Relaxed structures: Bi2Te2Se

In Bi2Te2Se, one Se atom in 7 was replaced by C or O. All runs used one cell of 35 atoms, in which the atoms and the lattice relaxed.

Bi2Te2Se (R-3m), relaxed in rev-vdW-DF2 (VASP):
{"group": "R-3m", "cell": {"a": 4.328, "c": 30.549}, "sites": [["Bi", "6c", 0, 0, 0.3939], ["Se", "3a", 0, 0, 0], ["Te", "6c", 0, 0, 0.2146]]}

C substituting for Se in Bi2Te2Se (R-3m), 1 in 7, relaxed in r2SCAN+D3(BJ) (VASP):
{"group": "R-3", "cell": {"a": 11.26, "c": 30.443}, "sites": [["Bi", "6c", 0, 0, 0.397], ["Bi", "18f", 0.0434, 0.8277, 0.053], ["Bi", "18f", 0.0528, 0.8124, 0.2718], ["C", "3a", 0, 0, 0], ["Se", "18f", 0.0477, 0.8109, 0.6664], ["Te", "6c", 0, 0, 0.2139], ["Te", "18f", 0.0355, 0.7944, 0.4501], ["Te", "18f", 0.047, 0.8115, 0.8832]]}

C substituting for Se in Bi2Te2Se (R-3m), 1 in 7, relaxed in rev-vdW-DF2 (VASP):
{"group": "R-3", "cell": {"a": 11.317, "c": 30.115}, "sites": [["Bi", "6c", 0, 0, 0.3982], ["Bi", "18f", 0.0429, 0.214, 0.0533], ["Bi", "18f", 0.0534, 0.2408, 0.2709], ["C", "3a", 0, 0, 0], ["Se", "18f", 0.0476, 0.236, 0.6663], ["Te", "6c", 0, 0, 0.2116], ["Te", "18f", 0.0342, 0.2416, 0.4524], ["Te", "18f", 0.0468, 0.2354, 0.881]]}

C substituting for Se in Bi2Te2Se (R-3m), 1 in 7, relaxed in HSE06+D3(BJ) (VASP):
{"group": "R-3", "cell": {"a": 11.027, "c": 29.263}, "sites": [["Bi", "6c", 0, 0, 0.3997], ["Bi", "18f", 0.0428, 0.8289, 0.0537], ["Bi", "18f", 0.0539, 0.8126, 0.27], ["C", "3a", 0, 0, 0], ["Se", "18f", 0.0479, 0.8121, 0.6662], ["Te", "6c", 0, 0, 0.2099], ["Te", "18f", 0.034, 0.792, 0.4545], ["Te", "18f", 0.0469, 0.8112, 0.8793]]}

O substituting for Se in Bi2Te2Se (R-3m), 1 in 7, relaxed in r2SCAN+D3(BJ) (VASP):
35
Lattice="-8.5816 7.3868 -0.02 -10.7828 -3.7578 -0.0444 -6.4201 1.2239 10.2087" pbc="T T T"
Se -12.915 -0.067 -0.006
Se -8.611 0.005 -0.012
Se -4.342 -0.011 0.004
Se -10.793 3.646 -0.03
Se -15.018 3.655 -0.018
Se -6.472 3.689 0.018
Bi -10.612 6.238 1.529
Bi -10.761 -1.229 1.826
Bi -17.204 2.42 1.841
Bi -8.54 2.441 1.827
Bi -12.913 2.482 1.78
Bi -4.28 2.465 1.819
Bi -6.416 -1.271 1.868
Te -12.914 -2.544 3.494
Te -10.773 1.146 3.549
Te -15.127 1.229 3.526
Te -12.768 4.958 3.485
Te -8.613 4.954 3.533
Te -6.435 1.223 3.604
Te -17.199 4.89 3.579
Te -17.206 -0.115 6.636
Te -12.976 -0.053 6.64
Te -8.613 -0.021 6.613
Te -19.345 3.617 6.569
Te -10.64 3.613 6.68
Te -15.042 3.797 6.662
Te -12.889 7.391 6.68
Bi -15.032 -1.264 8.349
Bi -21.471 2.351 8.305
Bi -17.133 2.411 8.312
Bi -12.908 2.531 8.337
Bi -19.336 6.077 8.327
Bi -8.439 2.268 8.589
Bi -15.121 6.386 8.555
O -15.692 8.23 9.9

O substituting for Se in Bi2Te2Se (R-3m), 1 in 7, relaxed in rev-vdW-DF2 (VASP):
35
Lattice="-8.6291 7.4328 -0.0161 -10.8371 -3.775 -0.0375 -6.4594 1.2321 10.059" pbc="T T T"
Se -12.984 -0.053 -0.008
Se -8.655 -0.004 -0.011
Se -4.373 -0.009 -0.001
Se -15.117 3.678 -0.019
Se -10.849 3.665 -0.024
Se -6.504 3.716 0.014
Bi -10.657 6.284 1.541
Bi -10.82 -1.244 1.825
Bi -17.3 2.437 1.841
Bi -12.986 2.499 1.798
Bi -8.596 2.455 1.832
Bi -4.308 2.485 1.828
Bi -6.448 -1.277 1.875
Te -12.985 -2.561 3.527
Te -12.829 4.992 3.517
Te -15.205 1.24 3.563
Te -10.835 1.159 3.573
Te -6.472 1.23 3.629
Te -17.297 4.925 3.602
Te -8.67 4.98 3.558
Te -19.452 3.651 6.401
Te -17.317 -0.104 6.461
Te -13.05 -0.054 6.468
Te -8.66 -0.016 6.451
Te -10.683 3.623 6.517
Te -15.122 3.842 6.494
Te -12.968 7.43 6.5
Bi -15.132 -1.273 8.206
Bi -21.588 2.378 8.165
Bi -17.231 2.439 8.164
Bi -12.976 2.536 8.187
Bi -19.441 6.128 8.189
Bi -8.475 2.296 8.446
Bi -15.193 6.428 8.414
O -15.741 8.3 9.784

O substituting for Se in Bi2Te2Se (R-3m), 1 in 7, relaxed in HSE06+D3(BJ) (VASP):
35
Lattice="-8.4391 7.2614 -0.0103 -10.5941 -3.6829 -0.0354 -6.3181 1.21 9.7304" pbc="T T T"
Se -12.693 -0.042 -0.005
Se -8.462 -0.002 -0.005
Se -4.269 -0.008 0.003
Se -14.782 3.594 -0.017
Se -10.606 3.589 -0.016
Se -6.358 3.628 0.018
Bi -10.418 6.141 1.537
Bi -10.574 -1.245 1.774
Bi -6.3 -1.242 1.834
Bi -16.937 2.407 1.791
Bi -12.698 2.441 1.761
Bi -8.411 2.399 1.799
Bi -4.215 2.433 1.794
Te -12.7 -2.492 3.479
Te -10.599 1.11 3.497
Te -14.887 1.231 3.489
Te -16.907 4.82 3.55
Te -12.536 4.881 3.461
Te -8.471 4.862 3.512
Te -6.329 1.205 3.565
Te -19.022 3.578 6.141
Te -16.935 -0.085 6.196
Te -12.785 -0.053 6.216
Te -8.463 -0.006 6.194
Te -14.78 3.765 6.234
Te -12.681 7.263 6.234
Te -10.447 3.534 6.25
Bi -14.819 -1.248 7.934
Bi -21.109 2.326 7.871
Bi -16.847 2.399 7.872
Bi -12.688 2.481 7.898
Bi -19.016 5.999 7.897
Bi -14.846 6.293 8.128
Bi -8.28 2.257 8.154
O -15.365 8.134 9.466
